Relaxed structures: CuInTe2

In CuInTe2, one Cu atom in 8 was replaced by Ga or Sb. All runs used one cell of 32 atoms, in which the atoms and the lattice relaxed.

Ga substituting for Cu in CuInTe2 (I-42d), 1 in 8, spin-polarized, relaxed in r2SCAN (VASP) (doubtful: the k-mesh, or the interpolation on it, may be too coarse):
{"group": "I-4", "cell": {"a": 8.973, "c": 24.834}, "sites": [["Cu", "2a", 0, 0, 0], ["Cu", "2b", 0, 0, 0.5], ["Cu", "2c", 0, 0.5, 0.25], ["Cu", "8g", 0.2472, 0.7508, 0.1244], ["Ga", "2d", 0, 0.5, 0.75], ["In", "4e", 0, 0, 0.2471], ["In", "4f", 0, 0.5, 0.5008], ["In", "8g", 0.2414, 0.2516, 0.1217], ["Te", "8g", 0.0145, 0.7445, 0.684], ["Te", "8g", 0.0185, 0.7306, 0.1873], ["Te", "8g", 0.0189, 0.2325, 0.938], ["Te", "8g", 0.0203, 0.2341, 0.4387]]}

Ga substituting for Cu in CuInTe2 (I-42d), 1 in 8, spin-polarized, relaxed in PBEsol (VASP) (doubtful: the k-mesh, or the interpolation on it, may be too coarse):
{"group": "I-4", "cell": {"a": 8.918, "c": 24.539}, "sites": [["Cu", "2a", 0, 0, 0], ["Cu", "2b", 0, 0, 0.5], ["Cu", "2c", 0, 0.5, 0.25], ["Cu", "8g", 0.2481, 0.7506, 0.1244], ["Ga", "2d", 0, 0.5, 0.75], ["In", "4e", 0, 0, 0.2467], ["In", "4f", 0, 0.5, 0.5004], ["In", "8g", 0.2406, 0.2506, 0.1215], ["Te", "8g", 0.0152, 0.7433, 0.6839], ["Te", "8g", 0.0205, 0.7289, 0.1873], ["Te", "8g", 0.0212, 0.2312, 0.9383], ["Te", "8g", 0.0212, 0.2319, 0.4385]]}

Sb substituting for Cu in CuInTe2 (I-42d), 1 in 8, spin-polarized, relaxed in r2SCAN (VASP) (doubtful: the k-mesh, or the interpolation on it, may be too coarse):
{"group": "I-4", "cell": {"a": 9.018, "c": 25.031}, "sites": [["Cu", "2a", 0, 0, 0], ["Cu", "2b", 0, 0, 0.5], ["Cu", "2c", 0, 0.5, 0.25], ["Cu", "8g", 0.2369, 0.7458, 0.1216], ["In", "4e", 0, 0, 0.2456], ["In", "4f", 0, 0.5, 0.5039], ["In", "8g", 0.2392, 0.2555, 0.1203], ["Sb", "2d", 0, 0.5, 0.75], ["Te", "8g", 0.0166, 0.7286, 0.1874], ["Te", "8g", 0.018, 0.2297, 0.9369], ["Te", "8g", 0.0183, 0.7664, 0.6774], ["Te", "8g", 0.02, 0.2374, 0.4413]]}

Sb substituting for Cu in CuInTe2 (I-42d), 1 in 8, spin-polarized, relaxed in PBEsol (VASP) (doubtful: the k-mesh, or the interpolation on it, may be too coarse):
{"group": "I-4", "cell": {"a": 8.97, "c": 24.686}, "sites": [["Cu", "2a", 0, 0, 0], ["Cu", "2b", 0, 0, 0.5], ["Cu", "2c", 0, 0.5, 0.25], ["Cu", "8g", 0.2369, 0.7465, 0.1218], ["In", "4e", 0, 0, 0.2448], ["In", "4f", 0, 0.5, 0.5029], ["In", "8g", 0.2396, 0.2541, 0.12], ["Sb", "2d", 0, 0.5, 0.75], ["Te", "8g", 0.0175, 0.7266, 0.1872], ["Te", "8g", 0.0198, 0.7662, 0.6773], ["Te", "8g", 0.0202, 0.2287, 0.9375], ["Te", "8g", 0.0215, 0.2345, 0.4409]]}
